Monoclinic Rb2Mn2FeO4 from first principles

The starting structure is that of Rb2Mn3O4 (C2/c), with the Mn on one of its sites replaced by Fe.

Method
VASP relaxed the atoms and the lattice in PBE+U, with PBE PAW potentials (O, Mn_pv, Fe_pv, Rb_sv), a 520 eV cutoff, Gaussian smearing of 0.05 eV, U = 3.9 eV on Mn d, U = 5.3 eV on Fe d and 4×4×4 k-points along the computed cell's own vectors. r2SCAN was run once at that geometry, with no U, from the same starting spins. The spins are collinear and spin–orbit coupling is left out, so no moment has an orbital part. An atom's moment is the part within a sphere round it, so the atoms' moments needn't add up to the cell's. In a test, such moments on V to Ni lay typically 0.2 to 0.4 μB from measured ordered moments. In a test, a search of spin orders like the one below ended with antiparallel spins for three in four known antiferromagnets, and with parallel ones for seven in eight ferromagnets.

Computing times, on virtual CPUs of a shared Intel Xeon server
Method | k-points | Work | Runs | Total CPU time
PBE+U (VASP) | 4×4×4 | 1 cell of 18 atoms, relaxed | 8 | 8.1 h
r2SCAN (VASP) | 4×4×4 | 1 cell of 18 atoms, fixed geometry | 1 | 90 min
A total includes any relaxation, mostly from another method's geometry, and further runs for band edges, spin states, other properties or references, whose cells and meshes can differ.

The PBE+U formation energy is against the pure elements, each relaxed by the same method but with no U on Mn or Fe. It includes the fitted corrections of Wang et al. (2021) that the Materials Project uses: −0.687 eV for each O, −1.668 eV for each Mn and −2.256 eV for each Fe. In a test on known compounds, such values lay typically 0.05 eV per atom from measured enthalpies, and over 0.18 in one case of ten. It doesn't show whether the crystal is stable against other compounds.

Results
Property | Method and value
Net spin moment of the 18-atom cell | PBE+U gives 0.00 μB, r2SCAN gives 0.00 μB
Formation energy | PBE+U gives −1.682 eV/atom
Volume | PBE+U gives 17.01 Å³ per atom

In PBE+U the state given has antiparallel spins that cancel, and a gap at the computed k-points. Its spins started with sizes of 5 μB on Mn and 5 μB on Fe. The crystal was first relaxed from a start with parallel spins, and two other patterns of signs were then tried at that geometry. The lower lay 63 meV per atom of Fe or Mn below the first state, so it was relaxed in its turn and is the one given. The first had parallel spins, with a net moment of 28.00 μB for this cell. An order that wasn't tried may lie lower. The relaxation kept the symmetry of the atoms and their starting spins. Any distortions of under 0.02 Å were then averaged out.

Structure
The crystal is monoclinic (C2/c). Its 18-atom cell in POSCAR format:
Rb2Mn2FeO4
1.0
7.6804 -3.42 -0.0512
7.6804 3.42 -0.0512
-1.2581 0 5.8367
O Mn Fe Rb
8 4 2 4
Direct
0.2277 0.8814 0.0377
0.1186 0.7723 0.4623
0.7723 0.1186 0.9623
0.8814 0.2277 0.5377
0.1154 0.3631 0.2836
0.6369 0.8846 0.2164
0.8846 0.6369 0.7164
0.3631 0.1154 0.7836
0.3079 0.0742 0.0836
0.9258 0.6921 0.4164
0.6921 0.9258 0.9164
0.0742 0.3079 0.5836
0.9812 0.0188 0.25
0.0188 0.9812 0.75
0.7402 0.4912 0.9898
0.5088 0.2598 0.5102
0.2598 0.5088 0.0102
0.4912 0.7402 0.4898

Spin moments in μB, in the same order of atoms:
PBE+U: 0.02 0.02 −0.02 −0.02 0.02 0.02 −0.02 −0.02 4.51 4.51 −4.51 −4.51 3.68 −3.68 0.00 0.00 0.00 0.00
r2SCAN: 0.02 0.02 −0.02 −0.02 0.04 0.04 −0.04 −0.04 4.37 4.37 −4.37 −4.37 3.54 −3.54 0.00 0.00 0.00 0.00